Computed properties of Ni9In2Sb (P-3m1)

This crystal was modelled from Ni3In (Pm-3m) by replacing 33.3% of the In by Sb in an ordered pattern.

Method
We optimised the atoms and lattice with plane-wave r2SCAN in our DFT code, keeping the symmetry. We then ran PBEsol+SOC (VASP) on the result. For comparison we relaxed it with the hybrid HSEsol (our DFT code) and PBEsol (our DFT code).

Computing times, on virtual CPUs of a shared AMD EPYC server
Method | k-points | One run
r2SCAN (our DFT code) | 7×7×5 | 2.3 min on 1 CPU
PBEsol (our DFT code) | 7×7×5 | 86 s on 1 CPU
PBEsol+SOC (VASP) | 7×7×5 | not given
r2SCAN (our DFT code, second run) | 7×7×5 | 1.8 min on 1 CPU
HSEsol (our DFT code) | 7×7×5 | 2 min on 16 CPUs
HSE06 (our DFT code) | 7×7×5 | 2.8 min on 16 CPUs
PBEsol+DMFT (w2dynamics) | 8×8×6 | not given
One run is the wall time to compute the 12-atom cell from scratch, at fixed geometry with those k-points, plus any analysis of its bands, orbitals and charges, which differs between methods. DMFT's k-points and times are for primitive cells, which can have fewer atoms, and one run covers its bands and all the iterations of its loop.

r2SCAN tends to overstate a metal's moments. HSEsol tends to make a metal's bands too wide and its moments too large, so a GGA is often nearer to measurement. HSEsol is HSE06's screened hybrid on PBEsol in place of PBE. The density of states is a broadened average over interpolated bands, and can be 20% or more from the value at the Fermi level itself. The spins were started parallel, and another order may lie lower.

Structure
Trigonal, P-3m1 (No. 164), with a = 5.224 Å, c = 6.386 Å
Ni 3e (0, 1/2, 0), 6i (0.1657, 0.3314, 0.330)
Sb 1a (0, 0, 0)
In 2d (2/3, 1/3, 0.338)

Stability
At 0 K, r2SCAN finds no imaginary vibration at the zone centre. Its r2SCAN energy of mixing from Ni3In and Ni3Sb in the Pm-3m structure is −16 meV/atom.

Properties
Property | Method and value
Formation energy (eV/atom) | r2SCAN gives −0.071, PBEsol gives −0.122
Spin moment per atom (μB) | r2SCAN gives 0.12, HSEsol gives 0.42, PBEsol gives 0.03, PBEsol+SOC gives 0.05
Volume per atom (Å³) | r2SCAN gives 12.58, PBEsol gives 12.43
Bulk modulus (GPa) | PBEsol gives 185
Density of states within 0.4 eV of E_F (states/eV per atom) | r2SCAN gives 0.74, HSEsol gives 0.23, PBEsol gives 1.06, PBEsol+SOC gives 1.07
Shear modulus (GPa) | PBEsol gives 77
Debye temperature from elasticity (K) | PBEsol gives 404

It has no band gap in r2SCAN, and the states at the Fermi level are mainly Ni d. It has none in HSEsol either. Dynamical mean-field theory (PBEsol+DMFT in w2dynamics; U = 8.5 eV and J = 0.93 eV on Ni d; a static U of 2 eV on Sb p) describes the paramagnet at 600 K. Such results depend on U and J, and some true Mott insulators stay metals. The paramagnet is a Fermi liquid. It has a mass enhancement of 1.7 and no large unscreened d moment.